HfTi3Si2 (Fmm2)

This crystal was derived from Zr2Si (I4/mcm) by replacing 75% of the Zr by Ti in an ordered pattern, then replacing Zr by Hf.

Method
Structure relaxed by r2SCAN in the program VASP. Also run on that structure: LDA (VASP). Relaxed separately: PBEsol (GPAW) and the machine-learned potential PET-OMat-S.

Computing times, on virtual CPUs of a shared Intel Xeon server
Method | k-points | One run
r2SCAN (VASP) | 9×9×9 | not given
r2SCAN (GPAW) | 9×9×9 | 5.9 min on 8 CPUs
PBEsol (GPAW) | 9×9×9 | 3.2 min on 4 CPUs
LDA (VASP) | 9×9×9 | not given
r2SCAN-L (VASP) | 9×9×9 | not given
PET-OMat-S | n/a | under 1 s on 1 CPU
One run is the wall time to compute the 6-atom cell from scratch, at fixed geometry with those k-points, plus any analysis of its bands, orbitals and charges, which differs between methods.

The density of states is a broadened average over interpolated bands, and can be 20% or more from the value at the Fermi level itself.

Structure
The crystal is orthorhombic (Fmm2). Its primitive cell in extended XYZ format, in Å:
6
Lattice="-0.0589 6.2512 0 3.0962 3.0962 -2.4944 -3.1551 3.1551 -2.4944" pbc="T T T"
Si -0.078 6.232 -1.247
Si -0.078 6.232 -3.742
Ti 0.96 4.115 -2.494
Ti 2.092 7.187 -2.494
Ti -2.219 5.305 -2.494
Hf -1.029 8.436 -2.494

Stability
At 0 K, PET-OMat-S finds no imaginary vibration in a supercell of 48 atoms.

Properties
Formation energy (eV/atom): r2SCAN gives −0.715, PBEsol gives −0.725, PET-OMat-S gives −0.680
Volume per atom (Å³): r2SCAN gives 16.24, PBEsol gives 15.97, PET-OMat-S gives 16.46
Bulk modulus (GPa): PET-OMat-S gives 137
Density of states at E_F (states/eV per atom): r2SCAN gives 0.43, PBEsol gives 0.50, LDA gives 0.53

It has no band gap in r2SCAN, and the states at the Fermi level are mainly Ti d.